Relaxed structures: In4TeSe2S

In In4TeSe2S, every In atom was replaced by Al or Ga. Each began in the structure of In4TeSe2S, and the atoms and the lattice relaxed within its symmetry.

In4TeSe2S (P3m1), relaxed in PBE+D3(BJ) (VASP):
{"group": "P3m1", "cell": {"a": 4.076, "c": 16.602}, "sites": [["In", "1b", "1/3", "2/3", 0.4225], ["In", "1b", "1/3", "2/3", 0.591], ["In", "1c", "2/3", "1/3", 0.0705], ["In", "1c", "2/3", "1/3", 0.9025], ["S", "1a", 0, 0, 0.8382], ["Se", "1c", "2/3", "1/3", 0.346], ["Se", "1c", "2/3", "1/3", 0.6665], ["Te", "1a", 0, 0, 0.1628]]}
